Relaxed structures: MnRuCo2Ge2

In MnRuCo2Ge2, every Ge atom was replaced by Si, Sn or Pb. Each began in the structure of MnRuCo2Ge2, and the atoms and the lattice relaxed within its symmetry.

MnRuCo2Sn2 (P-3m1), held on the lattice of MnRuCo2Ge2, spin-polarized, relaxed in PBE (GPAW):
{"group": "P-3m1", "cell": {"a": 4.074, "c": 5.294}, "sites": [["Co", "2d", "1/3", "2/3", 0.8325], ["Mn", "1a", 0, 0, 0], ["Ru", "1b", 0, 0, 0.5], ["Sn", "2d", "1/3", "2/3", 0.2989]]}
